Monoclinic GaBAl3O8 from first principles

GaBAl3O8 was modelled from Ga2Al3O8 (C2/m) by replacing 50% of the Ga by In in an ordered pattern, then replacing In by B.

r2SCAN: meta-GGA DFT (VASP), gave the structure
MACE-MPA-0: machine-learned potential, relaxed for itself

Computing times, on virtual CPUs of a shared Intel Xeon server
Method | k-points | One run
r2SCAN (VASP) | 7×7×7 | 3.5 min on 4 CPUs
mBEEF (VASP) | 7×7×7 | 3.9 min on 4 CPUs
LAK (VASP) | 7×7×7 | 3.5 min on 4 CPUs
MACE-MPA-0 | n/a | under 1 s on 1 CPU
One run is the wall time to compute the 13-atom cell from scratch, at fixed geometry with those k-points, plus any analysis of its bands, orbitals and charges, which differs between methods.

The density of states is a broadened average over interpolated bands, and can be 20% or more from the value at the Fermi level itself. The k-mesh alone can make changes of about 3% in the density of states, so its trend here is hardly resolved. A review of the runs doubts the density of states, as the average over energy may be far from the value at the Fermi level itself, and can even change the other way.

Property | Method and value
Formation energy (eV/atom) | r2SCAN gives −2.670, MACE-MPA-0 gives −2.569
Volume per atom (Å³) | r2SCAN gives 9.55, MACE-MPA-0 gives 10.00
Bulk modulus (GPa) | MACE-MPA-0 gives 111
Density of states within 0.4 eV of E_F (states/eV per atom) | r2SCAN gives 0.40

It has no band gap in r2SCAN, and the states at the Fermi level are mainly O p. The hybrid HSE06 in the program VASP has no result, as it failed a test of convergence.

At 0 K, MACE-MPA-0 finds no imaginary vibration in a supercell of 26 atoms.

The crystal is monoclinic (Cm). Its primitive cell in extended XYZ format, in Å:
13
Lattice="4.9535 -2.7745 0.149 4.9535 2.7745 0.149 -1.7254 0 4.4631" pbc="T T T"
O -0.459 0 3.275
O 8.306 0 1.401
O 3.503 0 1.092
O 4.792 0 3.374
O 5.585 -1.482 1.291
O 2.482 1.207 3.565
O 2.482 -1.207 3.565
O 5.585 1.482 1.291
Al 8.126 0 4.758
Al 4.071 -1.351 2.381
Al 4.071 1.351 2.381
B 2.155 0 4.191
Ga 6.573 0 0.763